Relaxed structures: Ba2CuNi3P8

In Ba2CuNi3P8, every Cu atom was replaced by Fe, Co, Pd or Pt. Each began in the structure of Ba2CuNi3P8, and the atoms and the lattice relaxed within its symmetry.

Ba2FeNi3P8 (P-4m2), spin-polarized, relaxed in PBEsol (VASP):
{"group": "P-4m2", "cell": {"a": 6.547, "c": 5.593}, "sites": [["Ba", "2g", 0, 0.5, 0.254], ["Fe", "1a", 0, 0, 0], ["Ni", "1b", 0.5, 0.5, 0], ["Ni", "1c", 0.5, 0.5, 0.5], ["Ni", "1d", 0, 0, 0.5], ["P", "4j", 0, 0.2563, 0.7589], ["P", "4k", 0.2421, 0.5, 0.7515]]}

Ba2CoNi3P8 (P-4m2), relaxed in PBEsol (VASP):
{"group": "P-4m2", "cell": {"a": 6.505, "c": 5.649}, "sites": [["Ba", "2g", 0, 0.5, 0.2532], ["Co", "1a", 0, 0, 0], ["Ni", "1b", 0.5, 0.5, 0], ["Ni", "1c", 0.5, 0.5, 0.5], ["Ni", "1d", 0, 0, 0.5], ["P", "4j", 0, 0.2547, 0.7566], ["P", "4k", 0.2421, 0.5, 0.7514]]}

Ba2Ni3PdP8 (P-4m2), relaxed in r2SCAN (VASP):
{"group": "P-4m2", "cell": {"a": 6.592, "c": 5.822}, "sites": [["Ba", "2g", 0, 0.5, 0.2392], ["Ni", "1b", 0.5, 0.5, 0], ["Ni", "1c", 0.5, 0.5, 0.5], ["Ni", "1d", 0, 0, 0.5], ["P", "4j", 0, 0.2665, 0.7306], ["P", "4k", 0.2442, 0.5, 0.7439], ["Pd", "1a", 0, 0, 0]]}

Ba2Ni3PdP8 (P-4m2), relaxed in PBEsol (VASP):
{"group": "P-4m2", "cell": {"a": 6.572, "c": 5.744}, "sites": [["Ba", "2g", 0, 0.5, 0.2398], ["Ni", "1b", 0.5, 0.5, 0], ["Ni", "1c", 0.5, 0.5, 0.5], ["Ni", "1d", 0, 0, 0.5], ["P", "4j", 0, 0.2664, 0.7309], ["P", "4k", 0.2446, 0.5, 0.745], ["Pd", "1a", 0, 0, 0]]}

Ba2Ni3PtP8 (P-4m2), relaxed in PBEsol (VASP):
{"group": "P-4m2", "cell": {"a": 6.56, "c": 5.766}, "sites": [["Ba", "2g", 0, 0.5, 0.2408], ["Ni", "1b", 0.5, 0.5, 0], ["Ni", "1c", 0.5, 0.5, 0.5], ["Ni", "1d", 0, 0, 0.5], ["P", "4j", 0, 0.2657, 0.7322], ["P", "4k", 0.2456, 0.5, 0.7466], ["Pt", "1a", 0, 0, 0]]}
